Relaxed structures: Zr3IrN

In Zr3IrN, one Zr atom in 18 (15-fold site) was replaced by Nb, Sn or Hf. All runs used one cell of 30 atoms, in which the atoms and the lattice relaxed.

Zr3IrN (Cmcm), relaxed in HSE06:
{"group": "Cmcm", "cell": {"a": 3.252, "b": 11.614, "c": 8.869}, "sites": [["Ir", "4c", 0, 0.2538, 0.75], ["N", "4a", 0, 0, 0], ["Zr", "4c", 0, 0.0558, 0.25], ["Zr", "8f", 0, 0.3705, 0.0579]]}

Zr3IrN (Cmcm), relaxed in HSE03:
{"group": "Cmcm", "cell": {"a": 3.26, "b": 11.592, "c": 8.872}, "sites": [["Ir", "4c", 0, 0.2537, 0.75], ["N", "4a", 0, 0, 0], ["Zr", "4c", 0, 0.056, 0.25], ["Zr", "8f", 0, 0.3704, 0.0577]]}

Nb substituting for Zr (15-fold site) in Zr3IrN (Cmcm), 1 in 18, relaxed in r2SCAN:
30
Lattice="4.9681 -5.7324 0.0006 -4.9681 -5.7324 0.0006 0 0.0009 -8.8544" pbc="T T T"
N 1.656 -5.741 -8.851
N -1.656 -5.733 -8.843
N 0 0 -8.843
Nb -3.312 -7.163 -8.326
Zr -0.025 -7.239 -8.343
Zr 3.337 -7.239 -8.343
Ir -1.743 -8.606 -6.692
Ir 0.087 -2.873 -6.693
Zr 0.007 -10.799 -6.641
Ir 1.656 -8.639 -6.647
Zr -1.663 -5.067 -6.642
Zr 1.656 -5.117 -6.636
Zr -0.013 -7.248 -4.954
Zr 3.325 -7.248 -4.954
Zr -3.312 -7.217 -4.921
N 1.656 -5.758 -4.424
N -1.657 -5.733 -4.426
N 0.001 -0.001 -4.426
Zr -3.312 -4.225 -3.902
Zr 0.01 -4.245 -3.914
Zr 3.302 -4.245 -3.914
Ir -0.021 -8.561 -2.208
Zr -1.664 -6.387 -2.196
Zr 1.656 -6.407 -2.212
Ir -1.635 -2.828 -2.209
Ir 1.656 -2.834 -2.233
Zr 0.008 -0.654 -2.196
Zr -3.312 -4.245 -0.507
Zr 0.008 -4.221 -0.494
Zr 3.304 -4.221 -0.494

Nb substituting for Zr (15-fold site) in Zr3IrN (Cmcm), 1 in 18, relaxed in PBEsol:
30
Lattice="4.8962 -5.6875 0.0017 -4.8962 -5.6875 0.0017 0 0.0026 -8.806" pbc="T T T"
N -1.633 -5.687 -8.794
N 1.632 -5.696 -8.799
N 0.001 0.001 -8.796
Zr -0.022 -7.18 -8.322
Zr 3.286 -7.18 -8.322
Nb -3.264 -7.094 -8.317
Ir -1.715 -8.543 -6.651
Ir 0.083 -2.855 -6.653
Zr 0.007 -10.737 -6.6
Ir 1.632 -8.57 -6.611
Zr 1.632 -5.096 -6.595
Zr -1.639 -5.049 -6.602
Zr -3.264 -7.162 -4.872
Zr -0.014 -7.188 -4.903
Zr 3.278 -7.188 -4.903
N -1.631 -5.686 -4.399
N 1.632 -5.712 -4.399
N 4.895 -5.686 -4.399
Zr -3.264 -4.194 -3.903
Zr 0.01 -4.21 -3.916
Zr 3.254 -4.21 -3.916
Ir -0.019 -8.493 -2.194
Zr -1.639 -6.314 -2.186
Zr 1.632 -6.332 -2.201
Ir -1.613 -2.806 -2.196
Ir 1.632 -2.809 -2.205
Zr 0.007 -0.627 -2.188
Zr -3.264 -4.212 -0.481
Zr 0.008 -4.19 -0.465
Zr 3.256 -4.19 -0.465

Nb substituting for Zr (15-fold site) in Zr3IrN (Cmcm), 1 in 18, relaxed in HSE06:
30
Lattice="4.8616 -5.7802 -0.0024 -4.8616 -5.7802 -0.0024 0 -0.0036 -8.8586" pbc="T T T"
N 1.621 -5.784 -8.856
N -1.622 -5.788 -8.849
N 0.001 -0.008 -8.847
Zr -0.021 -7.288 -8.363
Zr 3.262 -7.288 -8.363
Nb -3.241 -7.213 -8.333
Zr 0.008 -10.924 -6.652
Ir -1.683 -8.683 -6.694
Ir 1.621 -8.715 -6.655
Ir 0.062 -2.903 -6.691
Zr 1.621 -5.167 -6.643
Zr -1.629 -5.143 -6.65
Zr -3.241 -7.28 -4.921
Zr -0.007 -7.294 -4.945
Zr 3.248 -7.294 -4.945
N -1.623 -5.787 -4.43
N 1.621 -5.801 -4.432
N 0.002 -0.007 -4.428
Zr -3.241 -4.284 -3.918
Zr 0.005 -4.293 -3.925
Zr 3.236 -4.293 -3.925
Ir -0.007 -8.63 -2.222
Zr -1.627 -6.428 -2.197
Zr 1.621 -6.428 -2.214
Ir 1.621 -2.86 -2.24
Ir -1.614 -2.85 -2.22
Zr 0.007 -0.648 -2.195
Zr -3.241 -4.295 -0.499
Zr -0.001 -4.265 -0.491
Zr 3.242 -4.265 -0.491

Nb substituting for Zr (15-fold site) in Zr3IrN (Cmcm), 1 in 18, relaxed in HSE03:
30
Lattice="4.879 -5.7654 -0.0011 -4.879 -5.7654 -0.0011 0 -0.0017 -8.8622" pbc="T T T"
N -1.627 -5.771 -8.852
N 1.626 -5.77 -8.858
N 0.001 -0.006 -8.851
Zr -0.021 -7.27 -8.366
Zr 3.274 -7.27 -8.366
Nb -3.253 -7.193 -8.341
Zr 0.008 -10.889 -6.652
Ir -1.693 -8.658 -6.696
Ir 1.626 -8.691 -6.654
Zr -1.634 -5.124 -6.651
Ir 0.066 -2.893 -6.695
Zr 1.626 -5.151 -6.644
Zr -3.253 -7.26 -4.922
Zr -0.008 -7.277 -4.946
Zr 3.261 -7.277 -4.946
N -1.628 -5.771 -4.43
N 1.626 -5.786 -4.432
N 0.002 -0.005 -4.429
Zr -3.253 -4.269 -3.92
Zr 0.006 -4.279 -3.927
Zr 3.247 -4.279 -3.927
Ir -0.009 -8.609 -2.219
Zr -1.633 -6.413 -2.198
Zr 1.626 -6.416 -2.215
Ir 1.626 -2.853 -2.237
Ir -1.617 -2.844 -2.218
Zr 0.007 -0.647 -2.197
Zr -3.253 -4.282 -0.496
Zr 0.001 -4.253 -0.488
Zr 3.252 -4.253 -0.488

Sn substituting for Zr (15-fold site) in Zr3IrN (Cmcm), 1 in 18, relaxed in r2SCAN:
30
Lattice="5.0791 -5.7591 0.0391 -5.0791 -5.7591 0.0391 0 0.0596 -8.718" pbc="T T T"
N 1.693 -5.603 -8.656
Zr 0.075 -7.146 -8.194
Zr 3.312 -7.146 -8.194
Sn -3.386 -7.604 -7.931
Zr 0.047 -10.963 -6.503
Ir 1.693 -8.669 -6.536
Zr -1.74 -5.204 -6.543
Zr 1.693 -4.92 -6.477
Ir -0.296 -2.943 -6.465
Ir -1.397 -8.702 -6.426
Zr -3.386 -7.334 -4.854
Zr 0.05 -7.188 -4.794
Zr 3.336 -7.188 -4.794
N -1.702 -5.771 -4.307
N 1.693 -5.643 -4.349
N 0.009 -0.012 -4.346
Zr -3.386 -4.297 -3.869
Zr -0.062 -4.176 -3.829
Zr 3.448 -4.176 -3.829
Zr 1.693 -6.265 -2.161
Ir 1.693 -2.782 -2.213
Zr -0.017 -0.687 -2.175
Ir 0.125 -8.531 -2.076
Zr -1.676 -6.446 -2.136
Ir -1.818 -2.772 -2.115
Zr -0.051 -4.163 -0.495
Zr 3.437 -4.163 -0.495
Zr -3.386 -4.36 -0.434
N -1.49 -5.648 -0.041
N 4.876 -5.648 -0.041

Sn substituting for Zr (15-fold site) in Zr3IrN (Cmcm), 1 in 18, relaxed in PBEsol:
30
Lattice="5.0195 -5.7102 0.0419 -5.0195 -5.7102 0.0419 0 0.0638 -8.654" pbc="T T T"
N 1.673 -5.534 -8.592
Zr 0.078 -7.073 -8.163
Zr 3.269 -7.073 -8.163
Sn -3.346 -7.523 -7.884
Ir 1.673 -8.595 -6.478
Zr -1.715 -5.189 -6.486
Zr 0.042 -10.899 -6.444
Ir -1.351 -8.617 -6.392
Zr 1.673 -4.876 -6.429
Ir -0.322 -2.907 -6.434
Zr -3.346 -7.275 -4.806
Zr 0.056 -7.121 -4.723
Zr 3.291 -7.121 -4.723
N -1.678 -5.724 -4.273
N 1.673 -5.579 -4.31
N 0.004 -0.014 -4.314
Zr -3.346 -4.27 -3.872
Zr -0.063 -4.131 -3.816
Zr 3.409 -4.131 -3.816
Ir 1.673 -2.762 -2.162
Zr -0.01 -0.673 -2.163
Ir 0.157 -8.464 -2.061
Zr -1.663 -6.383 -2.121
Zr 1.673 -6.167 -2.14
Ir -1.83 -2.754 -2.102
Zr -0.047 -4.121 -0.466
Zr 3.393 -4.121 -0.466
Zr -3.346 -4.343 -0.394
N -1.486 -5.615 -0.037
N 4.832 -5.615 -0.037

Sn substituting for Zr (15-fold site) in Zr3IrN (Cmcm), 1 in 18, relaxed in HSE06:
30
Lattice="5.0431 -5.7531 0.0354 -5.0431 -5.7531 0.0354 0 0.0539 -8.7058" pbc="T T T"
N 1.681 -5.611 -8.647
Zr 0.068 -7.147 -8.177
Zr 3.294 -7.147 -8.177
Sn -3.362 -7.604 -7.923
Zr 0.048 -10.946 -6.507
Ir 1.681 -8.661 -6.522
Zr -1.729 -5.192 -6.543
Zr 1.681 -4.925 -6.473
Ir -0.293 -2.944 -6.456
Ir -1.388 -8.697 -6.421
Zr -3.362 -7.324 -4.849
Zr 0.045 -7.18 -4.797
Zr 3.317 -7.18 -4.797
N -1.694 -5.766 -4.307
N 1.681 -5.645 -4.343
N 0.013 -0.013 -4.343
Zr -3.362 -4.287 -3.865
Zr -0.06 -4.181 -3.831
Zr 3.422 -4.181 -3.831
Zr 1.681 -6.277 -2.159
Ir 1.681 -2.783 -2.209
Zr -0.014 -0.68 -2.168
Ir 0.105 -8.527 -2.085
Zr -1.667 -6.433 -2.132
Ir -1.786 -2.773 -2.121
Zr -0.052 -4.168 -0.497
Zr 3.414 -4.168 -0.497
Zr -3.362 -4.333 -0.448
N -1.49 -5.643 -0.042
N 4.852 -5.643 -0.042

Sn substituting for Zr (15-fold site) in Zr3IrN (Cmcm), 1 in 18, relaxed in HSE03:
30
Lattice="5.0461 -5.7519 0.0365 -5.0461 -5.7519 0.0365 0 0.0557 -8.7077" pbc="T T T"
N 1.682 -5.605 -8.648
Zr 0.07 -7.141 -8.183
Zr 3.294 -7.141 -8.183
Sn -3.364 -7.6 -7.925
Zr 0.047 -10.946 -6.504
Ir 1.682 -8.658 -6.525
Zr -1.729 -5.194 -6.541
Zr 1.682 -4.922 -6.473
Ir -0.296 -2.94 -6.459
Ir -1.386 -8.692 -6.423
Zr -3.364 -7.322 -4.847
Zr 0.047 -7.177 -4.793
Zr 3.318 -7.177 -4.793
N -1.693 -5.765 -4.307
N 1.682 -5.64 -4.344
N 0.011 -0.013 -4.343
Zr -3.364 -4.289 -3.867
Zr -0.06 -4.177 -3.831
Zr 3.424 -4.177 -3.831
Zr 1.682 -6.268 -2.159
Ir 1.682 -2.782 -2.205
Zr -0.015 -0.68 -2.169
Ir 0.113 -8.525 -2.083
Zr -1.667 -6.432 -2.133
Ir -1.795 -2.773 -2.119
Zr -0.052 -4.165 -0.495
Zr 3.416 -4.165 -0.495
Zr -3.364 -4.341 -0.441
N -1.489 -5.643 -0.041
N 4.853 -5.643 -0.041

Hf substituting for Zr (15-fold site) in Zr3IrN (Cmcm), 1 in 18, relaxed in r2SCAN:
30
Lattice="4.9714 -5.7619 0.0087 -4.9714 -5.7619 0.0087 0 0.0133 -8.8586" pbc="T T T"
N 1.657 -5.752 -8.848
Zr -0.005 -7.253 -8.331
Zr 3.319 -7.253 -8.331
Hf -3.314 -7.243 -8.34
Ir -1.671 -8.668 -6.655
Ir 0.014 -2.906 -6.664
Zr 0.001 -10.853 -6.624
Ir 1.657 -8.673 -6.639
Zr -1.658 -5.091 -6.633
Zr 1.657 -5.1 -6.63
Zr -3.314 -7.255 -4.954
Zr -0.003 -7.26 -4.943
Zr 3.317 -7.26 -4.943
N -1.655 -5.753 -4.422
N 1.657 -5.756 -4.417
N 4.969 -5.753 -4.422
Zr -3.314 -4.251 -3.901
Zr 0.001 -4.252 -3.897
Zr 3.313 -4.252 -3.897
Ir -0.004 -8.599 -2.196
Zr -1.66 -6.419 -2.211
Zr 1.657 -6.422 -2.205
Ir -1.653 -2.837 -2.205
Ir 1.657 -2.83 -2.166
Zr 0.003 -0.657 -2.219
Zr -3.314 -4.252 -0.513
Zr 0.003 -4.258 -0.502
Zr 3.311 -4.258 -0.502
N -4.951 -5.775 0.009
N -1.678 -5.775 0.009

Hf substituting for Zr (15-fold site) in Zr3IrN (Cmcm), 1 in 18, relaxed in PBEsol:
30
Lattice="4.9015 -5.7163 0.0073 -4.9015 -5.7163 0.0073 0 0.0111 -8.8102" pbc="T T T"
N 1.634 -5.708 -8.801
Hf -3.268 -7.191 -8.318
Zr -0.004 -7.197 -8.31
Zr 3.271 -7.197 -8.31
Zr 0.001 -10.79 -6.59
Ir -1.647 -8.603 -6.617
Ir 1.634 -8.607 -6.606
Zr -1.635 -5.073 -6.597
Zr 1.634 -5.082 -6.595
Ir 0.013 -2.886 -6.624
Zr -3.268 -7.199 -4.9
Zr -0.002 -7.204 -4.893
Zr 3.27 -7.204 -4.893
N -1.632 -5.709 -4.399
N 1.634 -5.712 -4.395
N 4.9 -5.709 -4.399
Zr -3.268 -4.218 -3.904
Zr 0.001 -4.219 -3.902
Zr 3.266 -4.219 -3.902
Ir -0.004 -8.53 -2.186
Zr -1.636 -6.346 -2.2
Zr 1.634 -6.35 -2.195
Ir -1.63 -2.814 -2.193
Ir 1.634 -2.808 -2.163
Zr 0.002 -0.63 -2.207
Zr -3.268 -4.219 -0.488
Zr 0.002 -4.226 -0.477
Zr 3.266 -4.226 -0.477
N -4.885 -5.727 0.007
N -1.65 -5.727 0.007

Hf substituting for Zr (15-fold site) in Zr3IrN (Cmcm), 1 in 18, relaxed in HSE06:
30
Lattice="4.8752 -5.8048 0.0056 -4.8752 -5.8048 0.0056 0 0.0087 -8.8652" pbc="T T T"
N 1.625 -5.797 -8.858
Hf -3.25 -7.298 -8.35
Zr -0.001 -7.3 -8.348
Zr 3.252 -7.3 -8.348
Ir -1.63 -8.74 -6.656
Ir 0.005 -2.936 -6.661
Zr 0.001 -10.957 -6.636
Ir 1.625 -8.744 -6.646
Zr -1.626 -5.152 -6.642
Zr 1.625 -5.154 -6.64
Zr -3.25 -7.302 -4.951
Zr -0.001 -7.304 -4.941
Zr 3.251 -7.304 -4.941
N -1.623 -5.8 -4.427
N 1.625 -5.8 -4.425
N 4.874 -5.8 -4.427
Zr -3.25 -4.298 -3.914
Zr 0 -4.297 -3.911
Zr 3.25 -4.297 -3.911
Ir -0.001 -8.661 -2.204
Zr -1.627 -6.451 -2.213
Zr 1.625 -6.45 -2.209
Ir -1.624 -2.856 -2.209
Ir 1.625 -2.853 -2.187
Zr 0.002 -0.646 -2.219
Zr -3.25 -4.296 -0.509
Zr 0.001 -4.299 -0.501
Zr 3.249 -4.299 -0.501
N -4.861 -5.815 0.005
N -1.639 -5.815 0.005

Hf substituting for Zr (15-fold site) in Zr3IrN (Cmcm), 1 in 18, relaxed in HSE03:
30
Lattice="4.8869 -5.7935 0.0059 -4.8869 -5.7935 0.0059 0 0.009 -8.8689" pbc="T T T"
N 1.629 -5.786 -8.861
Hf -3.258 -7.284 -8.356
Zr -0.002 -7.287 -8.352
Zr 3.26 -7.287 -8.352
Ir -1.635 -8.722 -6.659
Ir 0.006 -2.928 -6.665
Zr 0.001 -10.933 -6.638
Ir 1.629 -8.726 -6.649
Zr -1.63 -5.14 -6.644
Zr 1.629 -5.143 -6.643
Zr -3.258 -7.289 -4.951
Zr -0.001 -7.291 -4.942
Zr 3.259 -7.291 -4.942
N -1.627 -5.788 -4.429
N 1.629 -5.788 -4.427
N 4.885 -5.788 -4.429
Zr -3.258 -4.288 -3.917
Zr 0 -4.287 -3.914
Zr 3.258 -4.287 -3.914
Ir -0.001 -8.645 -2.204
Zr -1.631 -6.44 -2.215
Zr 1.629 -6.439 -2.21
Ir -1.628 -2.852 -2.21
Ir 1.629 -2.848 -2.186
Zr 0.002 -0.646 -2.22
Zr -3.258 -4.286 -0.508
Zr 0.001 -4.29 -0.499
Zr 3.257 -4.29 -0.499
N -4.873 -5.803 0.005
N -1.643 -5.803 0.005
